Relaxed structures: Ru3Ir2Co

Biaxial strain was applied to Ru3Ir2Co in the (100) plane. Positive strain is tensile. Indices refer to the conventional cell of the ordered crystal (C2/m). The atoms and the rest of the lattice relaxed, so that the only stress is the imposed one.

Ru3Ir2Co (C2/m), -1% biaxial strain in the (100) plane, spin-polarized, relaxed in PBEsol (VASP):
{"group": "C2/m", "cell": {"a": 8.823, "b": 2.633, "c": 7.355, "beta": 115.01}, "sites": [["Co", "2a", 0, 0, 0], ["Ir", "4i", 0.1633, 0.5, 0.3246], ["Ru", "2c", 0, 0, 0.5], ["Ru", "4i", 0.1649, 0.5, 0.8384]]}

Ru3Ir2Co (C2/m), -0.5% biaxial strain in the (100) plane, spin-polarized, relaxed in PBEsol (VASP):
{"group": "C2/m", "cell": {"a": 8.808, "b": 2.646, "c": 7.393, "beta": 115.18}, "sites": [["Co", "2a", 0, 0, 0], ["Ir", "4i", 0.1632, 0.5, 0.3246], ["Ru", "2c", 0, 0, 0.5], ["Ru", "4i", 0.1655, 0.5, 0.8383]]}

Ru3Ir2Co (C2/m), +0.5% biaxial strain in the (100) plane, spin-polarized, relaxed in PBEsol (VASP):
{"group": "C2/m", "cell": {"a": 8.785, "b": 2.673, "c": 7.467, "beta": 115.53}, "sites": [["Co", "2a", 0, 0, 0], ["Ir", "4i", 0.163, 0.5, 0.3247], ["Ru", "2c", 0, 0, 0.5], ["Ru", "4i", 0.1668, 0.5, 0.8382]]}

Ru3Ir2Co (C2/m), +1% biaxial strain in the (100) plane, spin-polarized, relaxed in PBEsol (VASP):
{"group": "C2/m", "cell": {"a": 8.775, "b": 2.686, "c": 7.504, "beta": 115.71}, "sites": [["Co", "2a", 0, 0, 0], ["Ir", "4i", 0.1629, 0.5, 0.3248], ["Ru", "2c", 0, 0, 0.5], ["Ru", "4i", 0.1674, 0.5, 0.8381]]}

Ru3Ir2Co (C2/m), +1% biaxial strain in the (100) plane, other dimensions held, spin-polarized, relaxed in PBEsol (VASP):
{"group": "C2/m", "cell": {"a": 8.812, "b": 2.686, "c": 7.504, "beta": 115.57}, "sites": [["Co", "2a", 0, 0, 0], ["Ir", "4i", 0.1629, 0.5, 0.3249], ["Ru", "2c", 0, 0, 0.5], ["Ru", "4i", 0.1671, 0.5, 0.8381]]}
